MoTa2Se4 (C2/m)

MoTa2Se4 was modelled from TiTa2Se4 (C2/m) by replacing Ti by Mo.

How was it computed?
We optimised the atoms and lattice with plane-wave r2SCAN in VASP, keeping the symmetry. For comparison we relaxed it with PBEsol (VASP) and the machine-learned potential PET-OMat-S.

Computing times, on virtual CPUs of a shared AMD EPYC server
Method | k-points | One run
r2SCAN (VASP) | 12×7×12 | not given
PBEsol (VASP) | 12×7×12 | not given
PET-OMat-S | n/a | under 1 s on 1 CPU
PBEsol+DMFT (w2dynamics) | 10×6×10 | 13 min on 8 CPUs
One run is the wall time to compute the 7-atom cell from scratch, at fixed geometry with those k-points, plus any analysis of its bands, orbitals and charges, which differs between methods. DMFT's k-points and times are for primitive cells, which can have fewer atoms, and one run covers its bands and all the iterations of its loop.

A machine-learned potential finds that this structure, once disturbed, distorts and gains at least 25 meV per atom. The density of states is a broadened average over interpolated bands, and can be 20% or more from the value at the Fermi level itself.

Where are the atoms?
The crystal is monoclinic (C2/m). Its primitive cell in POSCAR format:
MoTa2Se4
1.0
0 3.3751 0
-2.643 0 5.7859
6.9403 -1.6875 -0.0354
Mo Se Ta
1 4 2
Direct
0 0 0
0.0988 0.4417 0.1976
0.9012 0.5583 0.8024
0.3619 0.027 0.7237
0.6381 0.973 0.2763
0.2552 0.3244 0.5105
0.7448 0.6756 0.4895

What is known of its stability?
At 0 K, PET-OMat-S finds it unstable, with imaginary vibration in a supercell of 56 atoms (down to 117i cm⁻¹).

What does the calculation predict?
Property | r2SCAN | PBEsol | PET-OMat-S
Formation energy (eV/atom) | −0.664 | −0.625 | −0.573
Volume per atom (Å³) | 19.32 | 18.61 | 19.51
Bulk modulus (GPa) | n/a | n/a | 98
Density of states at E_F (states/eV per atom) | 0.51 | 0.54 | n/a

It has no band gap in r2SCAN, and the states at the Fermi level are mainly Mo d and Ta d. Dynamical mean-field theory (PBEsol+DMFT in w2dynamics; U = 3.2 eV and J = 0.53 eV on Mo d; a static U of 3 eV on Se p) describes the paramagnet at 600 K. Such results depend on U and J, and some true Mott insulators stay metals. The paramagnet is a Fermi liquid. It has a mass enhancement of 1.3 and no large unscreened d moment.